Relaxed structures: Mg7Sn

Biaxial strain was applied to Mg7Sn in the (001) plane. Positive strain is tensile. The atoms and the rest of the lattice relaxed, so that the only stress is the imposed one.

Mg7Sn (Fm-3m), relaxed in r2SCAN (VASP):
{"group": "Fm-3m", "cell": {"a": 8.958}, "sites": [["Mg", "4a", 0, 0, 0], ["Mg", "24d", 0, 0.25, 0.25], ["Sn", "4b", 0, 0, 0.5]]}

Mg7Sn (Fm-3m), relaxed in PBEsol (VASP):
{"group": "Fm-3m", "cell": {"a": 8.957}, "sites": [["Mg", "4a", 0, 0, 0], ["Mg", "24d", 0, 0.25, 0.25], ["Sn", "4b", 0, 0, 0.5]]}

Mg7Sn (Fm-3m), relaxed in SOGGA11 (VASP):
{"group": "Fm-3m", "cell": {"a": 9.206}, "sites": [["Mg", "4a", 0, 0, 0], ["Mg", "24d", 0, 0.25, 0.25], ["Sn", "4b", 0, 0, 0.5]]}

Mg7Sn (Fm-3m), +1% biaxial strain in the (001) plane, relaxed in r2SCAN (VASP):
{"group": "I4/mmm", "cell": {"a": 6.397, "c": 8.876}, "sites": [["Mg", "2a", 0, 0, 0], ["Mg", "4c", 0, 0.5, 0], ["Mg", "8f", 0.25, 0.25, 0.25], ["Sn", "2b", 0, 0, 0.5]]}

Mg7Sn (Fm-3m), +1% biaxial strain in the (001) plane, relaxed in PBEsol (VASP):
{"group": "I4/mmm", "cell": {"a": 6.397, "c": 8.877}, "sites": [["Mg", "2a", 0, 0, 0], ["Mg", "4c", 0, 0.5, 0], ["Mg", "8f", 0.25, 0.25, 0.25], ["Sn", "2b", 0, 0, 0.5]]}

Mg7Sn (Fm-3m), +1% biaxial strain in the (001) plane, relaxed in SOGGA11 (VASP):
{"group": "I4/mmm", "cell": {"a": 6.574, "c": 9.125}, "sites": [["Mg", "2a", 0, 0, 0], ["Mg", "4c", 0, 0.5, 0], ["Mg", "8f", 0.25, 0.25, 0.25], ["Sn", "2b", 0, 0, 0.5]]}

Mg7Sn (Fm-3m), +2% biaxial strain in the (001) plane, relaxed in r2SCAN (VASP):
{"group": "I4/mmm", "cell": {"a": 6.461, "c": 8.76}, "sites": [["Mg", "2a", 0, 0, 0], ["Mg", "4c", 0, 0.5, 0], ["Mg", "8f", 0.25, 0.25, 0.25], ["Sn", "2b", 0, 0, 0.5]]}

Mg7Sn (Fm-3m), +2% biaxial strain in the (001) plane, relaxed in PBEsol (VASP):
{"group": "I4/mmm", "cell": {"a": 6.46, "c": 8.764}, "sites": [["Mg", "2a", 0, 0, 0], ["Mg", "4c", 0, 0.5, 0], ["Mg", "8f", 0.25, 0.25, 0.25], ["Sn", "2b", 0, 0, 0.5]]}

Mg7Sn (Fm-3m), +2% biaxial strain in the (001) plane, relaxed in SOGGA11 (VASP):
{"group": "I4/mmm", "cell": {"a": 6.639, "c": 9.019}, "sites": [["Mg", "2a", 0, 0, 0], ["Mg", "4c", 0, 0.5, 0], ["Mg", "8f", 0.25, 0.25, 0.25], ["Sn", "2b", 0, 0, 0.5]]}

Mg7Sn (Fm-3m), +3% biaxial strain in the (001) plane, relaxed in r2SCAN (VASP):
{"group": "I4/mmm", "cell": {"a": 6.524, "c": 8.623}, "sites": [["Mg", "2a", 0, 0, 0], ["Mg", "4c", 0, 0.5, 0], ["Mg", "8f", 0.25, 0.25, 0.25], ["Sn", "2b", 0, 0, 0.5]]}

Mg7Sn (Fm-3m), +3% biaxial strain in the (001) plane, relaxed in PBEsol (VASP):
{"group": "I4/mmm", "cell": {"a": 6.524, "c": 8.636}, "sites": [["Mg", "2a", 0, 0, 0], ["Mg", "4c", 0, 0.5, 0], ["Mg", "8f", 0.25, 0.25, 0.25], ["Sn", "2b", 0, 0, 0.5]]}

Mg7Sn (Fm-3m), +3% biaxial strain in the (001) plane, relaxed in SOGGA11 (VASP):
{"group": "I4/mmm", "cell": {"a": 6.704, "c": 8.895}, "sites": [["Mg", "2a", 0, 0, 0], ["Mg", "4c", 0, 0.5, 0], ["Mg", "8f", 0.25, 0.25, 0.25], ["Sn", "2b", 0, 0, 0.5]]}

Mg7Sn (Fm-3m), +3% biaxial strain in the (001) plane, other dimensions held, relaxed in r2SCAN (VASP):
{"group": "I4/mmm", "cell": {"a": 6.524, "c": 8.958}, "sites": [["Mg", "2a", 0, 0, 0], ["Mg", "4c", 0, 0.5, 0], ["Mg", "8f", 0.25, 0.25, 0.25], ["Sn", "2b", 0, 0, 0.5]]}

Mg7Sn (Fm-3m), +3% biaxial strain in the (001) plane, other dimensions held, relaxed in PBEsol (VASP):
{"group": "I4/mmm", "cell": {"a": 6.524, "c": 8.957}, "sites": [["Mg", "2a", 0, 0, 0], ["Mg", "4c", 0, 0.5, 0], ["Mg", "8f", 0.25, 0.25, 0.25], ["Sn", "2b", 0, 0, 0.5]]}

Mg7Sn (Fm-3m), +3% biaxial strain in the (001) plane, other dimensions held, relaxed in SOGGA11 (VASP):
{"group": "I4/mmm", "cell": {"a": 6.704, "c": 9.205}, "sites": [["Mg", "2a", 0, 0, 0], ["Mg", "4c", 0, 0.5, 0], ["Mg", "8f", 0.25, 0.25, 0.25], ["Sn", "2b", 0, 0, 0.5]]}
